Relaxed structures: In5GaP6

A uniaxial stress strained In5GaP6 along [001]. Positive strain is tensile. The atoms and the rest of the lattice relaxed, so that the only stress is the imposed one.

In5GaP6 (P-4m2), -1% uniaxial strain along [001], relaxed in PBEsol (Quantum ESPRESSO):
{"group": "P-4m2", "cell": {"a": 4.114, "c": 17.246}, "sites": [["Ga", "1b", 0.5, 0.5, 0], ["In", "1d", 0, 0, 0.5], ["In", "2e", 0, 0, 0.1583], ["In", "2f", 0.5, 0.5, 0.3291], ["P", "2g", 0, 0.5, 0.2437], ["P", "2g", 0, 0.5, 0.5854], ["P", "2g", 0, 0.5, 0.9275]]}

In5GaP6 (P-4m2), +1% uniaxial strain along [001], relaxed in PBEsol (Quantum ESPRESSO):
{"group": "P-4m2", "cell": {"a": 4.085, "c": 17.594}, "sites": [["Ga", "1b", 0.5, 0.5, 0], ["In", "1d", 0, 0, 0.5], ["In", "2e", 0, 0, 0.1585], ["In", "2f", 0.5, 0.5, 0.3292], ["P", "2g", 0, 0.5, 0.2439], ["P", "2g", 0, 0.5, 0.5854], ["P", "2g", 0, 0.5, 0.9273]]}

In5GaP6 (P-4m2), +2% uniaxial strain along [001], relaxed in PBEsol (Quantum ESPRESSO):
{"group": "P-4m2", "cell": {"a": 4.072, "c": 17.768}, "sites": [["Ga", "1b", 0.5, 0.5, 0], ["In", "1d", 0, 0, 0.5], ["In", "2e", 0, 0, 0.1586], ["In", "2f", 0.5, 0.5, 0.3293], ["P", "2g", 0, 0.5, 0.2439], ["P", "2g", 0, 0.5, 0.5854], ["P", "2g", 0, 0.5, 0.9273]]}

In5GaP6 (P-4m2), +2% uniaxial strain along [001], other dimensions held, relaxed in PBEsol (Quantum ESPRESSO):
{"group": "P-4m2", "cell": {"a": 4.1, "c": 17.768}, "sites": [["Ga", "1b", 0.5, 0.5, 0], ["In", "1d", 0, 0, 0.5], ["In", "2e", 0, 0, 0.1587], ["In", "2f", 0.5, 0.5, 0.3293], ["P", "2g", 0, 0.5, 0.244], ["P", "2g", 0, 0.5, 0.5854], ["P", "2g", 0, 0.5, 0.9272]]}
